Relaxed structures: TaB2

In TaB2, every Ta atom was replaced by Ti, Nb or Mo. Each began in the structure of TaB2, and the atoms and the lattice relaxed within its symmetry.

TaB2 (I41/amd), relaxed in vdW-DF3-opt2 (Quantum ESPRESSO):
{"group": "I4_1/amd", "origin": 2, "cell": {"a": 3.196, "c": 10.745}, "sites": [["B", "8e", 0, 0.25, 0.7919], ["Ta", "4b", 0, 0.25, 0.375]]}

TaB2 (I41/amd), relaxed in LAK (VASP):
{"group": "I4_1/amd", "origin": 2, "cell": {"a": 3.218, "c": 10.767}, "sites": [["B", "8e", 0, 0.25, 0.292], ["Ta", "4a", 0, 0.25, 0.875]]}

TiB2 (I41/amd), relaxed in r2SCAN (our DFT code):
{"group": "I4_1/amd", "origin": 2, "cell": {"a": 3.106, "c": 10.516}, "sites": [["B", "8e", 0, 0.25, 0.792], ["Ti", "4b", 0, 0.25, 0.375]]}

TiB2 (I41/amd), relaxed in PBEsol (our DFT code):
{"group": "I4_1/amd", "origin": 2, "cell": {"a": 3.087, "c": 10.485}, "sites": [["B", "8e", 0, 0.25, 0.2919], ["Ti", "4a", 0, 0.25, 0.875]]}

TiB2 (I41/amd), relaxed in vdW-DF3-opt2 (Quantum ESPRESSO):
{"group": "I4_1/amd", "origin": 2, "cell": {"a": 3.102, "c": 10.52}, "sites": [["B", "8e", 0, 0.25, 0.292], ["Ti", "4a", 0, 0.25, 0.875]]}

TiB2 (I41/amd), relaxed in LAK (VASP):
{"group": "I4_1/amd", "origin": 2, "cell": {"a": 3.126, "c": 10.563}, "sites": [["B", "8e", 0, 0.25, 0.2921], ["Ti", "4a", 0, 0.25, 0.875]]}

NbB2 (I41/amd), relaxed in r2SCAN (our DFT code):
{"group": "I4_1/amd", "origin": 2, "cell": {"a": 3.203, "c": 10.776}, "sites": [["B", "8e", 0, 0.25, 0.2919], ["Nb", "4a", 0, 0.25, 0.875]]}

NbB2 (I41/amd), relaxed in PBEsol (our DFT code):
{"group": "I4_1/amd", "origin": 2, "cell": {"a": 3.184, "c": 10.752}, "sites": [["B", "8e", 0, 0.25, 0.2918], ["Nb", "4a", 0, 0.25, 0.875]]}

NbB2 (I41/amd), relaxed in vdW-DF3-opt2 (Quantum ESPRESSO):
{"group": "I4_1/amd", "origin": 2, "cell": {"a": 3.202, "c": 10.79}, "sites": [["B", "8e", 0, 0.25, 0.2919], ["Nb", "4a", 0, 0.25, 0.875]]}

NbB2 (I41/amd), relaxed in LAK (VASP):
{"group": "I4_1/amd", "origin": 2, "cell": {"a": 3.225, "c": 10.819}, "sites": [["B", "8e", 0, 0.25, 0.292], ["Nb", "4a", 0, 0.25, 0.875]]}

MoB2 (I41/amd), relaxed in PBEsol (our DFT code):
{"group": "I4_1/amd", "origin": 2, "cell": {"a": 3.091, "c": 10.772}, "sites": [["B", "8e", 0, 0.25, 0.2905], ["Mo", "4a", 0, 0.25, 0.875]]}

MoB2 (I41/amd), relaxed in vdW-DF3-opt2 (Quantum ESPRESSO):
{"group": "I4_1/amd", "origin": 2, "cell": {"a": 3.112, "c": 10.812}, "sites": [["B", "8e", 0, 0.25, 0.2905], ["Mo", "4a", 0, 0.25, 0.875]]}

MoB2 (I41/amd), relaxed in LAK (VASP):
{"group": "I4_1/amd", "origin": 2, "cell": {"a": 3.132, "c": 10.821}, "sites": [["B", "8e", 0, 0.25, 0.2906], ["Mo", "4a", 0, 0.25, 0.875]]}

MoB2 (I41/amd), held on the lattice of TaB2, relaxed in r2SCAN (our DFT code):
{"group": "I4_1/amd", "origin": 2, "cell": {"a": 3.191, "c": 10.726}, "sites": [["B", "8e", 0, 0.25, 0.2908], ["Mo", "4a", 0, 0.25, 0.875]]}

MoB2 (I41/amd), held on the lattice of TaB2, relaxed in PBEsol (our DFT code):
{"group": "I4_1/amd", "origin": 2, "cell": {"a": 3.178, "c": 10.712}, "sites": [["B", "8e", 0, 0.25, 0.2908], ["Mo", "4a", 0, 0.25, 0.875]]}

MoB2 (I41/amd), held on the lattice of TaB2, relaxed in vdW-DF3-opt2 (Quantum ESPRESSO):
{"group": "I4_1/amd", "origin": 2, "cell": {"a": 3.196, "c": 10.746}, "sites": [["B", "8e", 0, 0.25, 0.7909], ["Mo", "4b", 0, 0.25, 0.375]]}

MoB2 (I41/amd), held on the lattice of TaB2, relaxed in LAK (VASP):
{"group": "I4_1/amd", "origin": 2, "cell": {"a": 3.218, "c": 10.767}, "sites": [["B", "8e", 0, 0.25, 0.7909], ["Mo", "4b", 0, 0.25, 0.375]]}
